Computed properties of Mg4Hg2Se2TeS3 (C2)

This crystal was derived from Cd2HgSeTe2 (Imm2; itself made from CdTe by substitution) by replacing 75% of the Te by S in an ordered pattern, then replacing Cd by Mg.

The geometry is from PBEsol (our DFT code, 420 eV cutoff) under symmetry constraints. Single-point runs followed with the hybrid HSE06 (VASP). Values from the machine-learned potential SevenNet-0 follow a separate relaxation.

Computing times, on virtual CPUs of a shared AMD EPYC server
Method | k-points | One run
PBEsol (our DFT code) | 6×6×6 | 4 min on 1 CPU
SCAN+rVV10 (VASP) | 6×6×6 | not given
r2SCAN (our DFT code) | 6×6×6 | 2 min on 2 CPUs
HSE06 (VASP) | 3×3×3 | not given
SevenNet-0 | n/a | under 1 s on 1 CPU
One run is the wall time to compute the 12-atom cell from scratch, at fixed geometry with those k-points, plus any analysis of its bands, orbitals and charges, which differs between methods.

Spin-orbit coupling is left out of the properties listed below, though the crystal holds Hg and Te. The formation energy's elemental references include the S8 molecule.

The crystal is monoclinic (C2). Its primitive cell in POSCAR format:
Mg4Hg2Se2TeS3
1.0
-4.2302 4.2307 0
-4.2352 -4.2357 0
2.1176 2.1178 8.764
Se Mg S Te Hg
2 4 3 1 2
Direct
0.75 0.4989 0.4978
0.25 0.003 0.506
0.9789 0.0222 0.013
0.5211 0.4908 0.013
0.9761 0.3154 0.6676
0.5239 0.8521 0.6676
0.75 0.8306 0.1612
0.25 0.3263 0.1525
0.75 0.1707 0.8413
0.25 0.6691 0.8381
0.4887 0.1607 0.321
0.0113 0.6603 0.321

Band gap (eV): PBEsol gives 1.18, HSE06 gives 2.17
Formation energy (eV/atom): PBEsol gives −0.860, SevenNet-0 gives −0.856
Volume per atom (Å³): PBEsol gives 26.17, SevenNet-0 gives 27.27
Bulk modulus (GPa): PBEsol gives 50, SevenNet-0 gives 44
Shear modulus (GPa): PBEsol gives 15, SevenNet-0 gives 14
Debye temperature from elasticity (K): PBEsol gives 201, SevenNet-0 gives 198

In PBEsol the gap is direct.

At 0 K, PBEsol finds no imaginary vibration at the zone centre.